Trigonal Sn2GeSi2 from first principles

The starting structure is that of Si (Fd-3m), with 2/5 of the Si replaced by Sn and 1/5 of the Si replaced by Ge in one ordered arrangement.

Method
VASP relaxed the cell in PBE, with PBE PAW potentials (Si, Ge_d, Sn_d), a 520 eV cutoff, Gaussian smearing of 0.1 eV. A copy was also relaxed with the machine-learned potential MACE-MPA-0.

Computing times, on virtual CPUs of a shared server
Method | k-points | One run
PBE (VASP) | 8×8×8 | 2.2 min on 12 CPUs
TPSS (VASP) | 8×8×8 | 12 min on 4 CPUs
MACE-MPA-0 | n/a | under 1 s on 1 CPU
One run is the wall time to compute the 10-atom cell from scratch, at fixed geometry with those k-points, plus any analysis of its bands, orbitals and charges, which differs between methods.

A machine-learned potential finds that this structure, once disturbed, distorts and gains at least 23 meV per atom. The density of states is a broadened average over interpolated bands, and can be 20% or more from the value at the Fermi level itself.

Properties
Formation energy (eV/atom): PBE gives 0.195, MACE-MPA-0 gives 0.148
Volume per atom (Å³): PBE gives 26.92, MACE-MPA-0 gives 26.35
Bulk modulus (GPa): MACE-MPA-0 gives 56
Density of states at E_F (states/eV per atom): PBE gives 0.21

It has no band gap in PBE.

Stability
At 0 K, MACE-MPA-0 finds no imaginary vibration in a supercell of 40 atoms. In PBE it is unstable against its elements.

Structure
The crystal is trigonal (R3m). Its primitive cell in extended XYZ format, in Å:
10
Lattice="-4.1897 0 0 2.0949 -3.6284 0 2.0949 1.2095 17.705" pbc="T T T"
Si 0 0 5.374
Si 0 0 13.367
Si 0 -2.419 12.725
Si 2.095 -1.209 16.524
Ge -2.095 -1.209 6.082
Ge 0 0 15.811
Sn 0 0 2.764
Sn 0 -2.419 1.436
Sn 0 -2.419 10.1
Sn -2.095 -1.209 8.768